Relaxed structures: ScS

The outermost plane of Sc on both faces of a (110) film of ScS was replaced by In, La or Lu. The film has 12 atoms in its cell. They relaxed, at the in-plane lattice that an earlier step gave it.

A (110) film of ScS, about 11 Å thick, relaxed in PBEsol (VASP):
12
Lattice="3.6434 0 0 0 5.1526 0 0 0 22.108" pbc="T T F"
S 1.822 2.576 6.398
Sc 1.822 0 6.751
Sc 0 2.576 8.224
S 0 0 8.362
Sc 1.822 0 10.107
S 1.822 2.576 10.122
S 0 0 11.986
Sc 0 2.576 12.001
S 1.822 2.576 13.746
Sc 1.822 0 13.884
Sc 0 2.576 15.357
S 0 0 15.71

A (110) film of ScS, about 11 Å thick, relaxed in optB88-vdW (CP2K):
12
Lattice="3.6434 0 0 0 5.1526 0 0 0 22.108" pbc="T T F"
S 1.822 2.576 6.334
Sc 1.822 0 6.667
Sc 0 2.576 8.18
S 0 0 8.313
Sc 1.822 0 10.085
S 1.822 2.576 10.113
S 0 0 11.995
Sc 0 2.576 12.023
S 1.822 2.576 13.795
Sc 1.822 0 13.928
Sc 0 2.576 15.441
S 0 0 15.774

A (110) film of ScS, about 11 Å thick, with In for the outermost Sc, relaxed in PBEsol (VASP):
12
Lattice="3.6434 0 0 0 5.1526 0 0 0 22.3114" pbc="T T F"
In 1.822 0 5.704
S 1.822 2.576 6.682
S 0 0 8.394
Sc 0 2.576 8.369
Sc 1.822 0 10.22
S 1.822 2.576 10.247
S 0 0 12.064
Sc 0 2.576 12.091
Sc 1.822 0 13.943
S 1.822 2.576 13.917
S 0 0 15.63
In 0 2.576 16.607

A (110) film of ScS, about 11 Å thick, with In for the outermost Sc, relaxed in optB88-vdW (CP2K):
12
Lattice="3.6434 0 0 0 5.1526 0 0 0 22.3114" pbc="T T F"
In 1.822 0 5.247
S 1.822 2.576 6.543
Sc 0 2.576 8.222
S 0 0 8.429
Sc 1.822 0 10.22
S 1.822 2.576 10.194
S 0 0 12.117
Sc 0 2.576 12.092
S 1.822 2.576 13.883
Sc 1.822 0 14.09
S 0 0 15.769
In 0 2.576 17.064

A (110) film of ScS, about 11 Å thick, with La for the outermost Sc, relaxed in PBEsol (VASP):
12
Lattice="3.6434 0 0 0 5.1526 0 0 0 22.3114" pbc="T T F"
S 1.822 2.576 6.387
La 1.822 0 6.491
Sc 0 2.576 8.317
S 0 0 8.518
Sc 1.822 0 10.246
S 1.822 2.576 10.195
S 0 0 12.116
Sc 0 2.576 12.065
S 1.822 2.576 13.794
Sc 1.822 0 13.994
La 0 2.576 15.82
S 0 0 15.925

A (110) film of ScS, about 11 Å thick, with La for the outermost Sc, relaxed in optB88-vdW (CP2K):
12
Lattice="3.6434 0 0 0 5.1526 0 0 0 22.3114" pbc="T T F"
La 1.822 0 5.863
S 1.822 2.576 6.639
S 0 0 8.323
Sc 0 2.576 8.429
Sc 1.822 0 10.223
S 1.822 2.576 10.26
S 0 0 12.052
Sc 0 2.576 12.088
Sc 1.822 0 13.882
S 1.822 2.576 13.988
S 0 0 15.673
La 0 2.576 16.448

A (110) film of ScS, about 11 Å thick, with Lu for the outermost Sc, relaxed in PBEsol (VASP):
12
Lattice="3.6434 0 0 0 5.1526 0 0 0 22.3114" pbc="T T F"
S 1.822 2.576 6.453
Lu 1.822 0 6.711
Sc 0 2.576 8.338
S 0 0 8.466
Sc 1.822 0 10.229
S 1.822 2.576 10.215
S 0 0 12.096
Sc 0 2.576 12.082
S 1.822 2.576 13.845
Sc 1.822 0 13.974
Lu 0 2.576 15.6
S 0 0 15.859

A (110) film of ScS, about 11 Å thick, with Lu for the outermost Sc, relaxed in optB88-vdW (CP2K):
12
Lattice="3.6434 0 0 0 5.1526 0 0 0 22.3114" pbc="T T F"
S 1.822 2.576 6.399
Lu 1.822 0 6.569
Sc 0 2.576 8.307
S 0 0 8.395
Sc 1.822 0 10.201
S 1.822 2.576 10.211
S 0 0 12.101
Sc 0 2.576 12.11
S 1.822 2.576 13.917
Sc 1.822 0 14.005
Lu 0 2.576 15.742
S 0 0 15.912
